Relaxed structures from a DFT study of Cu on Al's site in Al2O3 (R-3c)

They can include metastable forms and reference structures, such as a clean host or a free molecule. Learned potentials proposed many of the starting structures, and made any amorphous part.

A periodic cell (Al31CuO48, charge -2), relaxed in r2SCAN:
80
Lattice="-4.7595 -8.2436 0 -9.5189 0 0 -4.7595 -2.7479 -8.6638" pbc="T T T"
Al -14.275 -8.244 -8.415
Al -9.517 -8.23 -8.413
Al -11.883 -4.13 -8.413
Al -7.149 -4.131 -8.414
O -13.41 -9.595 -7.58
O -8.461 -9.419 -7.612
O -11.164 -8.352 -7.578
O -15.877 -8.32 -7.582
O -13.54 -6.817 -7.581
O -8.775 -6.733 -7.581
O -10.959 -5.52 -7.58
O -6.219 -5.497 -7.576
O -13.44 -4.45 -7.612
O -8.814 -4.236 -7.58
O -11.165 -2.64 -7.577
O -6.648 -2.622 -7.612
Cu -4.758 -2.748 -7.294
Al -11.915 -6.883 -6.732
Al -7.116 -6.883 -6.733
Al -9.517 -2.727 -6.731
Al -9.517 -5.497 -6.256
Al -16.728 -9.66 -6.247
Al -11.826 -9.659 -6.248
Al -14.276 -5.414 -6.248
O -15.016 -9.729 -5.406
O -12.622 -8.144 -5.405
O -7.857 -8.119 -5.396
O -15.191 -6.863 -5.406
O -10.436 -6.864 -5.404
O -12.615 -5.626 -5.396
O -7.873 -5.61 -5.405
O -10.242 -4.019 -5.404
O -8.076 -2.75 -5.396
O -10.306 -9.658 -5.302
O -5.521 -4.102 -5.301
O -12.724 -2.734 -5.301
Al -14.277 -8.245 -4.584
Al -9.518 -8.245 -4.56
Al -11.897 -4.123 -4.56
Al -7.137 -4.124 -4.559
Al -4.757 -2.75 -4.27
Al -11.899 -6.875 -4.09
Al -7.132 -6.872 -4.091
Al -9.518 -2.744 -4.091
O -8.793 -6.973 -3.252
O -11.157 -5.384 -3.253
O -8.6 -4.133 -3.253
O -10.992 -8.216 -3.2
O -6.213 -8.247 -3.242
O -13.55 -6.984 -3.241
O -6.425 -5.415 -3.199
O -3.825 -4.117 -3.241
O -11.132 -2.86 -3.2
O -6.406 -2.872 -3.242
O -8.788 -1.259 -3.242
O -4.039 -1.256 -3.241
Al -9.516 -5.497 -2.401
Al -4.744 -5.483 -2.411
Al -7.132 -1.394 -2.412
Al -2.396 -1.372 -2.411
Al -9.531 -8.252 -1.935
Al -14.277 -8.245 -1.903
Al -11.895 -4.106 -1.936
Al -7.123 -4.132 -1.936
O -12.622 -8.356 -1.067
O -7.889 -8.355 -1.121
O -10.247 -6.755 -1.087
O -5.489 -6.758 -1.067
O -12.804 -5.477 -1.122
O -8.061 -5.501 -1.088
O -10.241 -4.237 -1.088
O -5.48 -4.235 -1.074
O -7.856 -2.66 -1.122
O -3.111 -2.634 -1.074
O -10.438 -1.379 -1.067
O -5.682 -1.38 -1.074
Al -7.172 -6.884 -0.225
Al -11.89 -6.834 -0.226
Al -9.488 -2.774 -0.227
Al -4.757 -2.749 -0.233

A periodic cell (Al31CuO48, atomic moments summing to 1.9 μB), relaxed in r2SCAN:
80
Lattice="-4.7595 -8.2436 0 -9.5189 0 0 -4.7595 -2.7479 -8.6638" pbc="T T T"
Al -14.276 -8.246 -8.428
Al -9.524 -8.236 -8.428
Al -11.884 -4.122 -8.429
Al -7.141 -4.133 -8.428
O -13.365 -9.615 -7.583
O -8.553 -9.557 -7.593
O -11.167 -8.358 -7.581
O -15.919 -8.347 -7.585
O -13.545 -6.771 -7.584
O -8.785 -6.754 -7.586
O -10.971 -5.502 -7.586
O -6.214 -5.496 -7.582
O -13.513 -4.303 -7.592
O -8.793 -4.235 -7.585
O -11.169 -2.637 -7.581
O -6.481 -2.633 -7.593
Al -11.895 -6.873 -6.742
Al -7.135 -6.868 -6.742
Cu -4.756 -2.75 -6.733
Al -9.519 -2.749 -6.742
Al -16.66 -9.615 -6.265
Al -11.897 -9.624 -6.265
Al -14.272 -5.496 -6.264
Al -9.517 -5.497 -6.261
O -15.007 -9.729 -5.419
O -10.28 -9.711 -5.366
O -12.626 -8.136 -5.418
O -7.862 -8.13 -5.415
O -15.196 -6.87 -5.418
O -10.436 -6.87 -5.416
O -12.624 -5.613 -5.414
O -7.868 -5.607 -5.416
O -5.484 -4.05 -5.366
O -10.246 -4.014 -5.416
O -12.785 -2.728 -5.366
O -8.064 -2.748 -5.415
Al -14.276 -8.245 -4.577
Al -9.505 -8.229 -4.567
Al -11.888 -4.141 -4.566
Al -7.156 -4.121 -4.567
Al -11.899 -6.876 -4.094
Al -7.132 -6.87 -4.095
Al -9.52 -2.745 -4.094
Al -4.757 -2.748 -4.095
O -6.214 -8.244 -3.251
O -13.547 -6.984 -3.25
O -8.785 -6.978 -3.252
O -11.166 -5.39 -3.252
O -8.599 -4.123 -3.252
O -8.789 -1.263 -3.251
O -10.976 -8.244 -3.247
O -6.409 -5.388 -3.247
O -3.833 -4.123 -3.247
O -11.165 -2.861 -3.247
O -6.409 -2.865 -3.246
O -4.029 -1.261 -3.246
Al -9.517 -5.497 -2.411
Al -4.753 -5.498 -2.411
Al -7.139 -1.379 -2.411
Al -2.379 -1.372 -2.411
Al -14.276 -8.245 -1.923
Al -9.518 -8.247 -1.926
Al -11.898 -4.121 -1.926
Al -7.135 -4.123 -1.926
O -12.626 -8.358 -1.081
O -7.87 -8.356 -1.093
O -10.245 -6.76 -1.088
O -5.484 -6.76 -1.081
O -12.816 -5.494 -1.093
O -8.058 -5.497 -1.088
O -10.246 -4.235 -1.089
O -5.486 -4.235 -1.085
O -7.865 -2.641 -1.094
O -3.107 -2.638 -1.085
O -10.439 -1.373 -1.081
O -5.679 -1.376 -1.085
Al -11.894 -6.869 -0.252
Al -7.14 -6.87 -0.252
Al -9.516 -2.753 -0.252
Al -4.757 -2.749 -0.244

A periodic cell (Al31CuO48, charge +2), relaxed in r2SCAN:
80
Lattice="-4.7595 -8.2436 0 -9.5189 0 0 -4.7595 -2.7479 -8.6638" pbc="T T T"
Al -14.275 -8.253 -8.441
Al -9.54 -8.231 -8.43
Al -7.14 -4.159 -8.429
Al -11.863 -4.12 -8.43
O -13.343 -9.634 -7.582
O -15.939 -8.361 -7.592
O -11.17 -8.374 -7.573
O -13.537 -6.754 -7.587
O -8.789 -6.768 -7.579
O -10.97 -5.502 -7.583
O -6.2 -5.501 -7.574
O -8.782 -4.243 -7.582
O -11.175 -2.634 -7.576
O -8.593 -9.598 -7.544
O -13.52 -4.267 -7.55
O -6.429 -2.654 -7.54
Al -11.879 -6.874 -6.74
Al -7.143 -6.866 -6.74
Al -9.521 -2.769 -6.74
Cu -4.755 -2.755 -6.653
Al -16.625 -9.598 -6.263
Al -11.929 -9.608 -6.256
Al -14.271 -5.544 -6.259
Al -9.515 -5.502 -6.257
O -14.998 -9.734 -5.42
O -10.273 -9.742 -5.364
O -12.63 -8.134 -5.415
O -7.857 -8.137 -5.416
O -15.197 -6.883 -5.416
O -10.432 -6.88 -5.415
O -12.627 -5.619 -5.417
O -7.861 -5.607 -5.417
O -10.251 -4.018 -5.416
O -5.459 -4.034 -5.371
O -12.812 -2.719 -5.37
O -8.061 -2.75 -5.418
Al -14.276 -8.251 -4.562
Al -9.477 -8.209 -4.556
Al -11.878 -4.178 -4.556
Al -7.188 -4.118 -4.557
Al -11.903 -6.891 -4.093
Al -7.121 -6.877 -4.094
Al -9.524 -2.746 -4.094
Al -4.756 -2.752 -3.99
O -10.967 -8.275 -3.273
O -6.39 -5.377 -3.273
O -11.189 -2.864 -3.274
O -6.211 -8.247 -3.244
O -13.543 -6.993 -3.243
O -8.772 -6.985 -3.245
O -11.17 -5.408 -3.245
O -8.603 -4.12 -3.245
O -3.83 -4.142 -3.239
O -6.419 -2.869 -3.237
O -8.792 -1.272 -3.246
O -4.015 -1.26 -3.235
Al -9.515 -5.504 -2.421
Al -4.752 -5.516 -2.403
Al -7.149 -1.381 -2.404
Al -2.366 -1.372 -2.401
Al -14.276 -8.251 -1.922
Al -9.499 -8.258 -1.911
Al -11.908 -4.14 -1.91
Al -7.138 -4.115 -1.912
O -12.625 -8.364 -1.077
O -7.851 -8.36 -1.063
O -10.233 -6.771 -1.091
O -5.484 -6.768 -1.073
O -12.822 -5.52 -1.067
O -8.057 -5.493 -1.091
O -10.252 -4.246 -1.093
O -5.488 -4.242 -1.085
O -7.877 -2.633 -1.07
O -3.103 -2.648 -1.083
O -10.438 -1.378 -1.073
O -5.677 -1.381 -1.085
Al -11.874 -6.89 -0.272
Al -7.134 -6.854 -0.271
Al -9.537 -2.764 -0.275
Al -4.756 -2.756 -0.244

A periodic cell (Al31CuO48, charge -1, atomic moments summing to 1 μB), relaxed in r2SCAN:
80
Lattice="-4.7595 -8.2436 0 -9.5189 0 0 -4.7595 -2.7479 -8.6638" pbc="T T T"
Al -14.274 -8.236 -8.42
Al -9.509 -8.239 -8.424
Al -11.891 -4.12 -8.423
Al -7.157 -4.125 -8.426
O -13.393 -9.599 -7.582
O -8.493 -9.494 -7.619
O -11.162 -8.355 -7.584
O -15.891 -8.331 -7.577
O -13.543 -6.771 -7.582
O -8.782 -6.744 -7.585
O -10.976 -5.506 -7.584
O -6.219 -5.487 -7.579
O -13.514 -4.317 -7.609
O -8.811 -4.236 -7.584
O -11.166 -2.64 -7.582
O -6.575 -2.629 -7.623
Cu -4.757 -2.75 -6.84
Al -11.903 -6.88 -6.739
Al -7.127 -6.872 -6.739
Al -9.519 -2.74 -6.737
Al -16.679 -9.632 -6.258
Al -11.883 -9.645 -6.274
Al -14.277 -5.464 -6.25
Al -9.519 -5.498 -6.261
O -15.002 -9.73 -5.412
O -10.27 -9.714 -5.39
O -12.622 -8.143 -5.416
O -7.861 -8.126 -5.41
O -15.195 -6.872 -5.413
O -10.436 -6.874 -5.416
O -12.616 -5.614 -5.412
O -7.874 -5.613 -5.411
O -10.239 -4.019 -5.41
O -8.066 -2.754 -5.405
O -5.502 -4.091 -5.32
O -12.733 -2.727 -5.318
Al -9.513 -8.251 -4.578
Al -14.275 -8.246 -4.581
Al -11.886 -4.125 -4.559
Al -7.141 -4.132 -4.562
Al -4.745 -2.764 -4.164
Al -11.897 -6.874 -4.097
Al -7.134 -6.873 -4.094
Al -9.515 -2.747 -4.092
O -8.795 -6.98 -3.26
O -11.159 -5.389 -3.253
O -4.041 -1.263 -3.251
O -10.982 -8.241 -3.241
O -6.214 -8.248 -3.249
O -13.545 -6.983 -3.25
O -6.422 -5.406 -3.216
O -8.596 -4.127 -3.25
O -3.824 -4.126 -3.237
O -11.139 -2.862 -3.215
O -6.403 -2.865 -3.247
O -8.787 -1.261 -3.247
Al -9.514 -5.498 -2.406
Al -4.75 -5.494 -2.408
Al -7.136 -1.387 -2.41
Al -2.39 -1.374 -2.414
Al -14.278 -8.242 -1.919
Al -9.529 -8.249 -1.938
Al -11.892 -4.114 -1.93
Al -7.129 -4.126 -1.93
O -12.626 -8.356 -1.078
O -7.888 -8.357 -1.118
O -10.246 -6.757 -1.089
O -5.486 -6.761 -1.076
O -12.807 -5.483 -1.112
O -8.06 -5.497 -1.085
O -10.239 -4.232 -1.087
O -5.484 -4.236 -1.078
O -7.864 -2.648 -1.101
O -3.112 -2.636 -1.082
O -10.444 -1.367 -1.076
O -5.684 -1.378 -1.082
Al -7.156 -6.884 -0.241
Al -11.892 -6.848 -0.238
Al -9.512 -2.748 -0.24
Al -4.76 -2.749 -0.24

A periodic cell (Al31CuO48, charge +1, atomic moments summing to 0.9 μB), relaxed in r2SCAN:
80
Lattice="-4.7595 -8.2436 0 -9.5189 0 0 -4.7595 -2.7479 -8.6638" pbc="T T T"
Al -14.279 -8.244 -8.439
Al -9.532 -8.231 -8.431
Al -11.872 -4.113 -8.434
Al -7.148 -4.137 -8.431
O -13.363 -9.615 -7.587
O -8.568 -9.574 -7.57
O -11.171 -8.362 -7.583
O -15.93 -8.35 -7.59
O -8.789 -6.757 -7.585
O -13.543 -6.743 -7.59
O -10.976 -5.496 -7.587
O -6.208 -5.491 -7.579
O -13.526 -4.255 -7.558
O -8.794 -4.236 -7.588
O -11.173 -2.632 -7.58
O -6.476 -2.638 -7.581
Al -11.886 -6.87 -6.744
Al -7.141 -6.864 -6.744
Al -9.522 -2.756 -6.742
Cu -4.757 -2.749 -6.692
Al -16.641 -9.608 -6.26
Al -11.923 -9.617 -6.279
Al -14.274 -5.518 -6.256
Al -9.516 -5.496 -6.262
O -15.002 -9.73 -5.42
O -10.264 -9.74 -5.402
O -12.627 -8.134 -5.423
O -7.86 -8.131 -5.419
O -15.197 -6.875 -5.419
O -10.434 -6.875 -5.421
O -12.625 -5.613 -5.418
O -7.864 -5.605 -5.419
O -10.245 -4.015 -5.417
O -5.47 -4.041 -5.367
O -12.786 -2.722 -5.352
O -8.061 -2.747 -5.418
Al -14.275 -8.247 -4.572
Al -9.488 -8.217 -4.568
Al -11.878 -4.156 -4.561
Al -7.172 -4.117 -4.563
Al -11.9 -6.881 -4.099
Al -7.126 -6.87 -4.096
Al -9.522 -2.743 -4.095
Al -4.748 -2.756 -4.042
O -10.97 -8.264 -3.276
O -6.213 -8.244 -3.251
O -13.544 -6.987 -3.25
O -8.78 -6.98 -3.254
O -11.167 -5.398 -3.252
O -6.4 -5.379 -3.262
O -11.172 -2.863 -3.254
O -8.599 -4.117 -3.248
O -3.83 -4.135 -3.242
O -6.412 -2.861 -3.246
O -8.79 -1.265 -3.25
O -4.025 -1.259 -3.249
Al -9.515 -5.499 -2.42
Al -4.754 -5.507 -2.408
Al -7.144 -1.376 -2.412
Al -2.373 -1.371 -2.41
Al -14.277 -8.246 -1.926
Al -9.51 -8.25 -1.925
Al -11.903 -4.128 -1.92
Al -7.137 -4.115 -1.919
O -12.625 -8.357 -1.082
O -7.866 -8.355 -1.088
O -10.242 -6.764 -1.096
O -5.484 -6.762 -1.08
O -12.82 -5.503 -1.081
O -8.059 -5.491 -1.091
O -10.251 -4.24 -1.091
O -5.488 -4.234 -1.087
O -7.876 -2.63 -1.077
O -3.107 -2.639 -1.087
O -10.44 -1.37 -1.078
O -5.681 -1.375 -1.091
Al -11.884 -6.874 -0.263
Al -7.139 -6.863 -0.266
Al -9.537 -2.755 -0.27
Al -4.758 -2.749 -0.246

A periodic cell (Al75CuO114, charge -2), relaxed in r2SCAN:
190
Lattice="7.1392 9.6176 4.3319 11.8987 -1.3739 -4.3319 -4.7595 10.9915 -4.3319" pbc="T T T"
O 7.972 7.911 -7.615
O 5.245 9.75 -7.615
O 8.201 11.192 -7.615
Cu 7.139 9.617 -7.282
Al 7.137 6.955 -6.248
Al 9.446 10.947 -6.248
Al 4.834 10.951 -6.248
O 8.794 4.22 -5.408
O 6.215 5.496 -5.419
O 10.982 5.489 -5.417
O 8.802 6.74 -5.402
O 4.016 6.753 -5.405
O 11.182 8.345 -5.405
O 1.643 8.354 -5.417
O 3.816 9.615 -5.402
O 1.637 10.883 -5.408
O 11.17 10.878 -5.419
O 4.032 12.479 -5.419
O 8.799 12.496 -5.402
O 10.986 13.75 -5.408
O 6.22 13.755 -5.405
O 8.793 15.01 -5.417
O 6.377 8.266 -5.298
O 8.691 9.633 -5.298
O 6.349 10.953 -5.298
Al 7.138 4.135 -4.582
Al 11.899 4.127 -4.571
Al 0.004 8.24 -4.571
Al 4.761 8.243 -4.557
Al 9.519 8.245 -4.557
Al 2.392 12.36 -4.582
Al 7.138 12.364 -4.557
Al 11.888 12.358 -4.582
Al 9.514 16.485 -4.571
Al 7.139 9.617 -4.266
Al 11.898 1.387 -4.082
Al 4.763 5.501 -4.094
Al 9.517 5.497 -4.094
Al -2.368 9.611 -4.082
Al 2.382 9.618 -4.094
Al 11.893 9.618 -4.094
Al 4.762 13.734 -4.094
Al 9.518 13.737 -4.094
Al 11.888 17.854 -4.082
O 10.245 1.273 -3.254
O 7.863 2.872 -3.252
O 12.631 2.892 -3.255
O 5.68 4.122 -3.252
O 3.106 5.385 -3.25
O 12.629 5.396 -3.25
O 0.738 6.974 -3.25
O -1.431 8.224 -3.255
O -1.64 11.1 -3.254
O 12.628 11.102 -3.252
O 0.936 12.363 -3.251
O 3.109 13.629 -3.252
O 12.619 13.617 -3.252
O 5.49 15.226 -3.25
O 8.051 16.483 -3.25
O 12.812 16.479 -3.254
O 10.217 17.736 -3.255
O 7.989 0.047 -3.249
O 10.437 4.124 -3.246
O 7.865 5.39 -3.246
O 5.461 6.953 -3.199
O 10.255 6.972 -3.243
O 3.29 8.242 -3.243
O 8.073 8.244 -3.231
O 12.822 8.242 -3.25
O 0.733 9.508 -3.246
O 5.483 9.496 -3.231
O 10.286 9.496 -3.199
O 3.115 11.103 -3.246
O 7.862 11.113 -3.231
O 5.671 12.403 -3.199
O 10.438 12.36 -3.246
O 7.873 13.639 -3.243
O -1.574 13.667 -3.249
O 15.002 15.138 -3.249
O 10.248 15.22 -3.246
Al 9.516 2.735 -2.403
Al 14.287 2.728 -2.411
Al 4.757 2.754 -2.406
Al -2.401 6.872 -2.411
Al 2.382 6.872 -2.404
Al 7.137 6.889 -2.418
Al 11.895 6.87 -2.404
Al -0.01 11 -2.403
Al 4.777 10.983 -2.418
Al 9.503 10.98 -2.418
Al 14.274 10.986 -2.406
Al 2.387 15.113 -2.406
Al 7.14 15.11 -2.404
Al 11.912 15.117 -2.403
Al 9.532 19.253 -2.411
Al 4.755 0.002 -1.925
Al 2.386 4.131 -1.936
Al 7.142 4.13 -1.931
Al 11.902 4.121 -1.927
Al -0.002 8.241 -1.927
Al 4.767 8.25 -1.928
Al 9.51 8.247 -1.928
Al 14.267 8.244 -1.936
Al 2.386 12.359 -1.932
Al 7.141 12.356 -1.928
Al 11.89 12.364 -1.931
Al 16.658 12.361 -1.925
Al 0.004 16.49 -1.925
Al 4.765 16.477 -1.936
Al 9.518 16.49 -1.927
O 4.037 1.495 -1.089
O 1.47 2.773 -1.125
O 6.224 2.751 -1.086
O -0.728 4.018 -1.084
O 4.043 4.024 -1.097
O 8.789 4.014 -1.084
O 1.654 5.612 -1.086
O 6.416 5.608 -1.077
O 11.171 5.605 -1.085
O 15.923 5.604 -1.084
O 3.834 6.875 -1.075
O 8.6 6.869 -1.076
O 13.35 6.87 -1.086
O 1.648 8.132 -1.085
O 6.411 8.131 -1.068
O 11.167 8.126 -1.075
O 15.901 8.13 -1.125
O 4.028 9.727 -1.075
O 8.79 9.73 -1.068
O 13.531 9.733 -1.097
O 1.461 10.991 -1.084
O 6.216 10.991 -1.068
O 10.973 10.996 -1.077
O 15.725 10.992 -1.089
O 4.028 12.249 -1.077
O 8.789 12.257 -1.075
O 13.543 12.258 -1.085
O 1.65 13.843 -1.086
O 11.168 13.848 -1.084
O 6.417 13.851 -1.075
O 3.844 15.096 -1.097
O 8.598 15.115 -1.085
O 1.656 16.366 -1.089
O 6.413 16.37 -1.086
O 4.047 17.95 -1.125
O 6.223 19.231 -1.084
Al 2.392 1.414 -0.226
Al 4.764 5.502 -0.241
Al 9.521 5.495 -0.245
Al 2.378 9.616 -0.245
Al 7.139 9.617 -0.23
Al 11.891 9.618 -0.241
Al 16.617 9.608 -0.226
Al 4.763 13.733 -0.241
Al 9.518 13.742 -0.245
Al 2.408 17.83 -0.226
Al 4.784 2.755 0.241
Al 2.381 6.868 0.24
Al 7.141 6.871 0.24
Al 11.899 6.871 0.24
Al 4.759 10.989 0.24
Al 9.517 10.993 0.24
Al 14.259 11.009 0.241
Al 2.374 15.088 0.241
Al 7.138 15.113 0.24
O 5.505 4.244 1.078
O 3.306 5.498 1.084
O 8.064 5.491 1.075
O 5.489 6.763 1.086
O 10.254 6.756 1.074
O 3.104 8.351 1.074
O 7.867 8.355 1.089
O 12.624 8.358 1.084
O 5.682 9.619 1.089
O 10.436 9.615 1.086
O 3.103 10.88 1.075
O 7.869 10.879 1.089
O 12.61 10.889 1.078
O 5.493 12.474 1.086
O 10.251 12.482 1.075
O 3.303 13.719 1.078
O 8.06 13.746 1.074
O 5.488 14.997 1.084
Al 9.516 8.236 1.933
Al 4.755 8.25 1.933
Al 7.148 12.366 1.933
Al 7.139 9.617 2.438
O 6.215 8.231 3.254
O 8.802 9.51 3.254
O 6.401 11.111 3.254

A periodic cell (Al75CuO114, atomic moments summing to 1.9 μB), relaxed in r2SCAN:
190
Lattice="7.1392 9.6176 4.3319 11.8987 -1.3739 -4.3319 -4.7595 10.9915 -4.3319" pbc="T T T"
O 7.899 8.065 -7.589
O 5.414 9.735 -7.59
O 8.104 11.052 -7.589
Cu 7.139 9.617 -6.728
Al 7.146 6.866 -6.262
Al 4.754 10.988 -6.262
Al 9.519 10.998 -6.262
O 8.791 4.231 -5.414
O 6.218 5.493 -5.416
O 10.979 5.496 -5.414
O 4.027 6.76 -5.412
O 8.795 6.757 -5.41
O 6.413 8.316 -5.367
O 1.651 8.353 -5.414
O 11.17 8.35 -5.412
O 3.835 9.613 -5.41
O 8.629 9.639 -5.367
O 1.648 10.88 -5.414
O 6.375 10.897 -5.366
O 11.172 10.882 -5.416
O 4.028 12.477 -5.416
O 8.788 12.481 -5.41
O 6.221 13.742 -5.412
O 10.978 13.741 -5.414
O 8.789 15.003 -5.413
Al 7.14 4.123 -4.573
Al 11.9 4.124 -4.573
Al 0.002 8.24 -4.573
Al 4.746 8.243 -4.56
Al 9.526 8.231 -4.561
Al 2.381 12.364 -4.573
Al 7.146 12.377 -4.561
Al 11.897 12.365 -4.573
Al 9.516 16.487 -4.572
Al 11.897 1.384 -4.095
Al 4.761 5.495 -4.092
Al 9.518 5.491 -4.09
Al -2.37 9.613 -4.095
Al 2.376 9.62 -4.09
Al 7.139 9.617 -4.086
Al 11.898 9.618 -4.092
Al 4.759 13.738 -4.092
Al 9.523 13.74 -4.09
Al 11.89 17.854 -4.095
O 12.628 2.867 -3.25
O -1.451 8.239 -3.25
O 8.046 0.007 -3.247
O 10.252 1.261 -3.247
O 7.869 2.859 -3.25
O 5.682 4.122 -3.249
O 10.44 4.119 -3.249
O 3.11 5.386 -3.249
O 7.868 5.385 -3.247
O 12.628 5.388 -3.249
O 0.732 6.979 -3.249
O 5.484 6.976 -3.241
O 10.248 6.977 -3.246
O 3.298 8.245 -3.246
O 8.065 8.241 -3.24
O 12.819 8.244 -3.249
O 0.728 9.508 -3.249
O 5.485 9.505 -3.24
O 10.254 9.504 -3.241
O -1.654 11.099 -3.247
O 3.109 11.102 -3.247
O 7.868 11.106 -3.24
O 12.627 11.102 -3.249
O 0.922 12.364 -3.25
O 5.68 12.371 -3.241
O 10.44 12.365 -3.247
O -1.637 13.637 -3.247
O 3.109 13.627 -3.249
O 7.872 13.63 -3.246
O 12.627 13.628 -3.25
O 5.49 15.222 -3.249
O 10.25 15.224 -3.249
O 15.009 15.207 -3.247
O 8.058 16.485 -3.248
O 12.819 16.491 -3.246
O 10.241 17.746 -3.25
Al 4.761 2.749 -2.406
Al 9.52 2.745 -2.405
Al 14.278 2.749 -2.406
Al -2.378 6.869 -2.406
Al 2.381 6.869 -2.405
Al 7.139 6.87 -2.403
Al 11.898 6.87 -2.405
Al -0.002 10.992 -2.405
Al 4.76 10.992 -2.403
Al 9.518 10.991 -2.403
Al 14.277 10.991 -2.407
Al 2.381 15.111 -2.406
Al 7.139 15.113 -2.405
Al 11.901 15.114 -2.405
Al 9.518 19.234 -2.406
Al 4.76 0 -1.926
Al 2.382 4.125 -1.927
Al 7.14 4.122 -1.925
Al 11.898 4.123 -1.926
Al 0.002 8.243 -1.927
Al 4.761 8.245 -1.92
Al 9.517 8.243 -1.919
Al 14.275 8.244 -1.927
Al 2.38 12.364 -1.925
Al 7.141 12.364 -1.92
Al 11.898 12.366 -1.925
Al 16.658 12.365 -1.926
Al 0 16.486 -1.926
Al 4.761 16.483 -1.927
Al 9.518 16.485 -1.926
O 4.033 1.485 -1.084
O 6.219 2.748 -1.083
O 1.461 2.753 -1.092
O -0.73 4.012 -1.083
O 4.033 4.013 -1.084
O 8.79 4.01 -1.083
O 1.651 5.608 -1.084
O 6.41 5.606 -1.081
O 11.17 5.607 -1.082
O 15.928 5.604 -1.083
O 3.838 6.871 -1.081
O 8.598 6.868 -1.079
O 13.355 6.869 -1.084
O 1.651 8.132 -1.082
O 6.41 8.132 -1.077
O 11.169 8.132 -1.081
O 15.923 8.132 -1.092
O 4.029 9.728 -1.079
O 8.79 9.729 -1.077
O 13.546 9.729 -1.084
O 1.458 10.991 -1.083
O 6.217 10.991 -1.078
O 10.978 10.991 -1.081
O 15.735 10.993 -1.084
O 4.03 12.255 -1.081
O 8.791 12.255 -1.079
O 13.548 12.255 -1.083
O 1.65 13.848 -1.083
O 6.411 13.849 -1.081
O 11.17 13.851 -1.083
O 3.839 15.109 -1.084
O 8.597 15.113 -1.082
O 1.65 16.374 -1.084
O 6.412 16.374 -1.084
O 4.034 17.967 -1.092
O 6.22 19.235 -1.082
Al 2.385 1.381 -0.244
Al 4.76 5.497 -0.239
Al 9.52 5.494 -0.24
Al 2.379 9.618 -0.24
Al 7.139 9.617 -0.237
Al 11.898 9.617 -0.239
Al 16.649 9.618 -0.245
Al 4.761 13.738 -0.239
Al 9.52 13.74 -0.24
Al 2.384 17.853 -0.244
Al 4.765 2.749 0.24
Al 2.38 6.869 0.241
Al 7.141 6.869 0.243
Al 11.899 6.869 0.241
Al 4.758 10.991 0.243
Al 9.519 10.992 0.243
Al 14.274 10.995 0.24
Al 2.379 15.107 0.24
Al 7.139 15.113 0.241
O 5.491 4.234 1.082
O 3.302 5.497 1.084
O 8.061 5.493 1.083
O 5.49 6.76 1.086
O 10.249 6.757 1.082
O 3.107 8.354 1.082
O 7.867 8.354 1.087
O 12.627 8.354 1.084
O 5.682 9.619 1.088
O 10.439 9.618 1.086
O 3.107 10.881 1.083
O 7.869 10.879 1.088
O 12.625 10.881 1.083
O 5.489 12.474 1.086
O 10.25 12.477 1.083
O 3.302 13.736 1.083
O 8.061 13.741 1.082
O 5.49 15.001 1.084
Al 4.758 8.245 1.925
Al 9.519 8.241 1.925
Al 7.141 12.366 1.925
Al 7.139 9.617 2.415
O 6.217 8.241 3.255
O 8.792 9.506 3.256
O 6.409 11.104 3.255
